Relaxed structures: Sc4In3YN8

Biaxial strain was applied to Sc4In3YN8 in the (001) plane. Positive strain is tensile. Indices refer to the conventional cell of the ordered crystal (Pm). The atoms and the rest of the lattice relaxed, so that the only stress is the imposed one.

Sc4In3YN8 (Pm), relaxed in revTPSS (VASP):
{"group": "Pm", "cell": {"a": 5.681, "b": 3.284, "c": 10.781, "beta": 99.99}, "sites": [["In", "1a", 0.9984, 0, 0.9976], ["In", "1b", 0.5036, 0.5, 0.0008], ["In", "1b", 0.7477, 0.5, 0.7446], ["N", "1a", 0.1187, 0, 0.3806], ["N", "1a", 0.3851, 0, 0.1254], ["N", "1a", 0.6242, 0, 0.871], ["N", "1a", 0.8789, 0, 0.6195], ["N", "1b", 0.129, 0.5, 0.8696], ["N", "1b", 0.3638, 0.5, 0.622], ["N", "1b", 0.6315, 0.5, 0.3803], ["N", "1b", 0.8674, 0.5, 0.1302], ["Sc", "1a", 0.2484, 0, 0.7497], ["Sc", "1a", 0.5016, 0, 0.5034], ["Sc", "1a", 0.7528, 0, 0.2538], ["Sc", "1b", 0.999, 0.5, 0.5019], ["Y", "1b", 0.25, 0.5, 0.2496]]}

Sc4In3YN8 (Pm), -1.6% biaxial strain in the (001) plane, relaxed in r2SCAN (VASP):
{"group": "Pm", "cell": {"a": 5.583, "b": 3.226, "c": 10.852, "beta": 99.76}, "sites": [["In", "1a", 0.9987, 0, 0.9976], ["In", "1b", 0.5032, 0.5, 0.0002], ["In", "1b", 0.7479, 0.5, 0.745], ["N", "1a", 0.119, 0, 0.3812], ["N", "1a", 0.3838, 0, 0.1237], ["N", "1a", 0.625, 0, 0.8716], ["N", "1a", 0.8779, 0, 0.6202], ["N", "1b", 0.128, 0.5, 0.8698], ["N", "1b", 0.3652, 0.5, 0.6224], ["N", "1b", 0.6318, 0.5, 0.3801], ["N", "1b", 0.8672, 0.5, 0.1295], ["Sc", "1a", 0.2482, 0, 0.7496], ["Sc", "1a", 0.5014, 0, 0.5033], ["Sc", "1a", 0.753, 0, 0.2538], ["Sc", "1b", 0.9994, 0.5, 0.5022], ["Y", "1b", 0.2504, 0.5, 0.2498]]}

Sc4In3YN8 (Pm), -1.6% biaxial strain in the (001) plane, relaxed in PBEsol (VASP):
{"group": "Pm", "cell": {"a": 5.55, "b": 3.209, "c": 10.785, "beta": 99.75}, "sites": [["In", "1a", 0.9991, 0, 0.998], ["In", "1b", 0.5035, 0.5, 0.0007], ["In", "1b", 0.7474, 0.5, 0.744], ["N", "1a", 0.1189, 0, 0.381], ["N", "1a", 0.3844, 0, 0.1246], ["N", "1a", 0.6251, 0, 0.8714], ["N", "1a", 0.8786, 0, 0.619], ["N", "1b", 0.1285, 0.5, 0.8691], ["N", "1b", 0.3634, 0.5, 0.6219], ["N", "1b", 0.6313, 0.5, 0.3806], ["N", "1b", 0.867, 0.5, 0.131], ["Sc", "1a", 0.2478, 0, 0.7493], ["Sc", "1a", 0.5013, 0, 0.503], ["Sc", "1a", 0.7536, 0, 0.2544], ["Sc", "1b", 0.9996, 0.5, 0.5022], ["Y", "1b", 0.2506, 0.5, 0.2498]]}

Sc4In3YN8 (Pm), -0.8% biaxial strain in the (001) plane, relaxed in r2SCAN (VASP):
{"group": "Pm", "cell": {"a": 5.628, "b": 3.252, "c": 10.812, "beta": 99.87}, "sites": [["In", "1a", 0.9985, 0, 0.9975], ["In", "1b", 0.5034, 0.5, 0.0005], ["In", "1b", 0.7478, 0.5, 0.745], ["N", "1a", 0.1185, 0, 0.3809], ["N", "1a", 0.384, 0, 0.124], ["N", "1a", 0.6251, 0, 0.8714], ["N", "1a", 0.8778, 0, 0.6203], ["N", "1b", 0.1283, 0.5, 0.8699], ["N", "1b", 0.365, 0.5, 0.6224], ["N", "1b", 0.6318, 0.5, 0.3801], ["N", "1b", 0.8673, 0.5, 0.1293], ["Sc", "1a", 0.2483, 0, 0.7498], ["Sc", "1a", 0.5016, 0, 0.5035], ["Sc", "1a", 0.753, 0, 0.2537], ["Sc", "1b", 0.9992, 0.5, 0.5021], ["Y", "1b", 0.2502, 0.5, 0.2497]]}

Sc4In3YN8 (Pm), -0.8% biaxial strain in the (001) plane, relaxed in PBEsol (VASP):
{"group": "Pm", "cell": {"a": 5.595, "b": 3.235, "c": 10.741, "beta": 99.86}, "sites": [["In", "1a", 0.9989, 0, 0.9978], ["In", "1b", 0.5037, 0.5, 0.0009], ["In", "1b", 0.7473, 0.5, 0.744], ["N", "1a", 0.1184, 0, 0.3807], ["N", "1a", 0.3846, 0, 0.1248], ["N", "1a", 0.6252, 0, 0.8713], ["N", "1a", 0.8785, 0, 0.6191], ["N", "1b", 0.1288, 0.5, 0.8692], ["N", "1b", 0.3632, 0.5, 0.6218], ["N", "1b", 0.6313, 0.5, 0.3806], ["N", "1b", 0.8671, 0.5, 0.1308], ["Sc", "1a", 0.248, 0, 0.7496], ["Sc", "1a", 0.5015, 0, 0.5032], ["Sc", "1a", 0.7536, 0, 0.2543], ["Sc", "1b", 0.9994, 0.5, 0.5021], ["Y", "1b", 0.2504, 0.5, 0.2498]]}

Sc4In3YN8 (Pm), +0.8% biaxial strain in the (001) plane, relaxed in r2SCAN (VASP):
{"group": "Pm", "cell": {"a": 5.719, "b": 3.305, "c": 10.733, "beta": 100.11}, "sites": [["In", "1a", 0.998, 0, 0.9971], ["In", "1b", 0.5038, 0.5, 0.001], ["In", "1b", 0.7477, 0.5, 0.7449], ["N", "1a", 0.1175, 0, 0.3802], ["N", "1a", 0.3845, 0, 0.1245], ["N", "1a", 0.6252, 0, 0.8711], ["N", "1a", 0.8777, 0, 0.6205], ["N", "1b", 0.129, 0.5, 0.8702], ["N", "1b", 0.3647, 0.5, 0.6221], ["N", "1b", 0.6318, 0.5, 0.3802], ["N", "1b", 0.8674, 0.5, 0.1289], ["Sc", "1a", 0.2487, 0, 0.7503], ["Sc", "1a", 0.5023, 0, 0.5039], ["Sc", "1a", 0.753, 0, 0.2536], ["Sc", "1b", 0.9989, 0.5, 0.502], ["Y", "1b", 0.2499, 0.5, 0.2495]]}

Sc4In3YN8 (Pm), +0.8% biaxial strain in the (001) plane, relaxed in PBEsol (VASP):
{"group": "Pm", "cell": {"a": 5.686, "b": 3.287, "c": 10.655, "beta": 100.1}, "sites": [["In", "1a", 0.9984, 0, 0.9975], ["In", "1b", 0.5041, 0.5, 0.0014], ["In", "1b", 0.7472, 0.5, 0.7439], ["N", "1a", 0.1174, 0, 0.3801], ["N", "1a", 0.385, 0, 0.1254], ["N", "1a", 0.6254, 0, 0.8708], ["N", "1a", 0.8784, 0, 0.6193], ["N", "1b", 0.1296, 0.5, 0.8695], ["N", "1b", 0.3629, 0.5, 0.6215], ["N", "1b", 0.6313, 0.5, 0.3806], ["N", "1b", 0.8673, 0.5, 0.1303], ["Sc", "1a", 0.2484, 0, 0.7501], ["Sc", "1a", 0.502, 0, 0.5036], ["Sc", "1a", 0.7535, 0, 0.2542], ["Sc", "1b", 0.999, 0.5, 0.5021], ["Y", "1b", 0.25, 0.5, 0.2496]]}

Sc4In3YN8 (Pm), +1.6% biaxial strain in the (001) plane, relaxed in r2SCAN (VASP):
{"group": "Pm", "cell": {"a": 5.764, "b": 3.331, "c": 10.693, "beta": 100.22}, "sites": [["In", "1a", 0.9976, 0, 0.997], ["In", "1b", 0.504, 0.5, 0.0012], ["In", "1b", 0.7476, 0.5, 0.7449], ["N", "1a", 0.1168, 0, 0.3799], ["N", "1a", 0.3847, 0, 0.1248], ["N", "1a", 0.6253, 0, 0.8709], ["N", "1a", 0.8776, 0, 0.6206], ["N", "1b", 0.1294, 0.5, 0.8703], ["N", "1b", 0.3646, 0.5, 0.622], ["N", "1b", 0.6319, 0.5, 0.3802], ["N", "1b", 0.8674, 0.5, 0.1287], ["Sc", "1a", 0.2489, 0, 0.7505], ["Sc", "1a", 0.5029, 0, 0.5042], ["Sc", "1a", 0.753, 0, 0.2535], ["Sc", "1b", 0.9987, 0.5, 0.5019], ["Y", "1b", 0.2497, 0.5, 0.2495]]}

Sc4In3YN8 (Pm), +1.6% biaxial strain in the (001) plane, relaxed in PBEsol (VASP):
{"group": "Pm", "cell": {"a": 5.731, "b": 3.313, "c": 10.613, "beta": 100.22}, "sites": [["In", "1a", 0.998, 0, 0.9973], ["In", "1b", 0.5043, 0.5, 0.0017], ["In", "1b", 0.747, 0.5, 0.7439], ["N", "1a", 0.1168, 0, 0.3797], ["N", "1a", 0.3852, 0, 0.1257], ["N", "1a", 0.6255, 0, 0.8706], ["N", "1a", 0.8783, 0, 0.6194], ["N", "1b", 0.1301, 0.5, 0.8696], ["N", "1b", 0.3627, 0.5, 0.6214], ["N", "1b", 0.6314, 0.5, 0.3806], ["N", "1b", 0.8673, 0.5, 0.1301], ["Sc", "1a", 0.2486, 0, 0.7504], ["Sc", "1a", 0.5025, 0, 0.5038], ["Sc", "1a", 0.7536, 0, 0.2541], ["Sc", "1b", 0.9989, 0.5, 0.5021], ["Y", "1b", 0.2498, 0.5, 0.2496]]}

Sc4In3YN8 (Pm), +1.6% biaxial strain in the (001) plane, relaxed in revTPSS (VASP):
{"group": "Pm", "cell": {"a": 5.771, "b": 3.336, "c": 10.693, "beta": 100.23}, "sites": [["In", "1a", 0.9977, 0, 0.9972], ["In", "1b", 0.504, 0.5, 0.0013], ["In", "1b", 0.7475, 0.5, 0.7445], ["N", "1a", 0.1177, 0, 0.3799], ["N", "1a", 0.3855, 0, 0.1258], ["N", "1a", 0.6242, 0, 0.8707], ["N", "1a", 0.8789, 0, 0.6198], ["N", "1b", 0.1297, 0.5, 0.8699], ["N", "1b", 0.3634, 0.5, 0.6218], ["N", "1b", 0.6316, 0.5, 0.3804], ["N", "1b", 0.8674, 0.5, 0.1298], ["Sc", "1a", 0.2487, 0, 0.7502], ["Sc", "1a", 0.5023, 0, 0.5038], ["Sc", "1a", 0.7528, 0, 0.2536], ["Sc", "1b", 0.9987, 0.5, 0.5019], ["Y", "1b", 0.2497, 0.5, 0.2494]]}

Sc4In3YN8 (Pm), +1.6% biaxial strain in the (001) plane, other dimensions held, relaxed in r2SCAN (VASP):
{"group": "Pm", "cell": {"a": 5.764, "b": 3.331, "c": 10.778, "beta": 100.15}, "sites": [["In", "1a", 0.9977, 0, 0.9969], ["In", "1b", 0.5041, 0.5, 0.0014], ["In", "1b", 0.7476, 0.5, 0.745], ["N", "1a", 0.1169, 0, 0.3799], ["N", "1a", 0.3844, 0, 0.1247], ["N", "1a", 0.6254, 0, 0.8711], ["N", "1a", 0.8774, 0, 0.6204], ["N", "1b", 0.1294, 0.5, 0.8701], ["N", "1b", 0.3647, 0.5, 0.622], ["N", "1b", 0.6318, 0.5, 0.3802], ["N", "1b", 0.8674, 0.5, 0.1289], ["Sc", "1a", 0.2487, 0, 0.7503], ["Sc", "1a", 0.5028, 0, 0.5041], ["Sc", "1a", 0.7532, 0, 0.2537], ["Sc", "1b", 0.9988, 0.5, 0.5019], ["Y", "1b", 0.2498, 0.5, 0.2495]]}

Sc4In3YN8 (Pm), +1.6% biaxial strain in the (001) plane, other dimensions held, relaxed in PBEsol (VASP):
{"group": "Pm", "cell": {"a": 5.731, "b": 3.313, "c": 10.703, "beta": 100.14}, "sites": [["In", "1a", 0.9981, 0, 0.9972], ["In", "1b", 0.5044, 0.5, 0.0019], ["In", "1b", 0.747, 0.5, 0.744], ["N", "1a", 0.1167, 0, 0.3797], ["N", "1a", 0.3849, 0, 0.1256], ["N", "1a", 0.6257, 0, 0.8708], ["N", "1a", 0.8782, 0, 0.6193], ["N", "1b", 0.1301, 0.5, 0.8694], ["N", "1b", 0.3627, 0.5, 0.6214], ["N", "1b", 0.6313, 0.5, 0.3806], ["N", "1b", 0.8673, 0.5, 0.1303], ["Sc", "1a", 0.2483, 0, 0.7502], ["Sc", "1a", 0.5025, 0, 0.5037], ["Sc", "1a", 0.7539, 0, 0.2543], ["Sc", "1b", 0.999, 0.5, 0.502], ["Y", "1b", 0.2499, 0.5, 0.2496]]}
